Crystal record: Hf4MoN4 (I4/m)

This crystal was derived from Hf4ZrN4 (I4/m) by replacing Zr by Mo.

r2SCAN: meta-GGA DFT, gave the structure
PBEsol: plane-wave DFT, relaxed for itself
PET-MAD-S 1.6: machine-learned potential, relaxed for itself

Computing times, on virtual CPUs of a shared AMD EPYC server
Method | k-points | One run
r2SCAN | 9×9×9 | 1.9 min on 1 CPU
PBEsol | 9×9×9 | 55 s on 1 CPU
r2SCAN+SOC | 9×9×9 | 2.4 min on 2 CPUs
HSE06 | 9×9×9 | 72 s on 16 CPUs
PET-MAD-S 1.6 | n/a | under 1 s on 1 CPU
PBEsol+DMFT (w2dynamics) | 8×8×8 | not given
One run is the wall time to compute the 9-atom cell from scratch, at fixed geometry with those k-points, plus any analysis of its bands, orbitals and charges, which differs between methods. DMFT's k-points and times are for primitive cells, which can have fewer atoms, and one run covers its bands and all the iterations of its loop.

The density of states is a broadened average over interpolated bands, and can be 20% or more from the value at the Fermi level itself.

data_Hf4MoN4
_symmetry_space_group_name_H-M 'I4/m'
_symmetry_Int_Tables_number 87
_cell_length_a 7.005
_cell_length_b 7.005
_cell_length_c 4.521
_cell_angle_alpha 90
_cell_angle_beta 90
_cell_angle_gamma 90
loop_
_atom_site_label
_atom_site_fract_x
_atom_site_fract_y
_atom_site_fract_z
N1 0.306 0.1001 0
Mo1 0 0 0
Hf1 0.2016 0.3973 0

Property | r2SCAN | PBEsol | PET-MAD-S 1.6
Formation energy (eV/atom) | −1.571 | −1.570 | −1.588
Volume per atom (Å³) | 12.33 | 12.10 | 12.37
Bulk modulus (GPa) | 257 | 261 | 233
Density of states at E_F (states/eV per atom) | 0.18 | 0.21 | n/a
Shear modulus (GPa) | 156 | 157 | 119
Debye temperature from elasticity (K) | 496 | 496 | 435
Highest phonon at Γ (cm⁻¹) | n/a | 613 | 559

It has no band gap in r2SCAN, and the states at the Fermi level are mainly Hf d and Mo d. It has none in HSE06 either. Dynamical mean-field theory (PBEsol+DMFT in w2dynamics; U = 3.7 eV and J = 0.53 eV on Mo d; a static U of 6 eV on N p) describes the paramagnet at 600 K. Such results depend on U and J, and some true Mott insulators stay metals. The paramagnet is a Fermi liquid. It has a mass enhancement of 1.1 and no large unscreened d moment.

At 0 K, PBEsol finds no imaginary vibration at the zone centre.